Computed properties of Zr2MoGe6 (C222)

The starting structure is a calculated one from the Alexandria database (agm005824584).

We optimised the atoms and lattice with plane-wave r2SCAN in our DFT code, keeping the symmetry. For comparison we relaxed it with PBEsol (our DFT code) and the machine-learned potential PET-OMAD-S.

Computing times, on virtual CPUs of a shared AMD EPYC server
Method | k-points | One run
r2SCAN (our DFT code) | 7×7×5 | 64 s on 1 CPU
r2SCAN (GPAW) | 7×7×5 | not given
PBEsol (our DFT code) | 7×7×5 | 45 s on 1 CPU
r2SCAN+SOC (our DFT code) | 7×7×5 | 92 s on 2 CPUs
HSE06 (our DFT code) | 7×7×5 | 61 s on 6 CPUs
HSEsol (our DFT code) | 7×7×5 | 64 s on 6 CPUs
PET-OMAD-S | n/a | under 1 s on 1 CPU
PBEsol+DMFT (w2dynamics) | 8×8×6 | not given
One run is the wall time to compute the 9-atom cell from scratch, at fixed geometry with those k-points, plus any analysis of its bands, orbitals and charges, which differs between methods. DMFT's k-points and times are for primitive cells, which can have fewer atoms, and one run covers its bands and all the iterations of its loop.

The density of states is a broadened average over interpolated bands, and can be 20% or more from the value at the Fermi level itself.

data_Zr2MoGe6
_symmetry_space_group_name_H-M 'C222'
_symmetry_Int_Tables_number 21
_cell_length_a 5.028
_cell_length_b 8.812
_cell_length_c 6.902
_cell_angle_alpha 90
_cell_angle_beta 90
_cell_angle_gamma 90
loop_
_atom_site_label
_atom_site_fract_x
_atom_site_fract_y
_atom_site_fract_z
Ge1 0 0.3325 0
Ge2 0.2574 0.0793 0.3235
Zr1 0.25 0.25 0.6641
Mo1 0 0 0

Formation energy (eV/atom): r2SCAN gives −0.367, PBEsol gives −0.492, PET-OMAD-S gives −0.485
Volume per atom (Å³): r2SCAN gives 16.99, PBEsol gives 16.61, PET-OMAD-S gives 16.61
Bulk modulus (GPa): PBEsol gives 140, PET-OMAD-S gives 129
Density of states at E_F (states/eV per atom): r2SCAN gives 0.26, PBEsol gives 0.28
Shear modulus (GPa): PBEsol gives 103, PET-OMAD-S gives 88
Debye temperature from elasticity (K): PBEsol gives 465, PET-OMAD-S gives 430
Highest phonon at Γ (cm⁻¹): PBEsol gives 264, PET-OMAD-S gives 260

It has no band gap in r2SCAN, and the states at the Fermi level are mainly Zr d and Mo d. It has none in HSE06 or HSEsol either. Dynamical mean-field theory (PBEsol+DMFT in w2dynamics; U = 3.2 eV and J = 0.53 eV on Mo d) describes the paramagnet at 600 K. Such results depend on U and J. The paramagnet is a Fermi liquid. It has a mass enhancement of 1.0 and no large unscreened d moment.

At 0 K, PBEsol finds no imaginary vibration at the zone centre.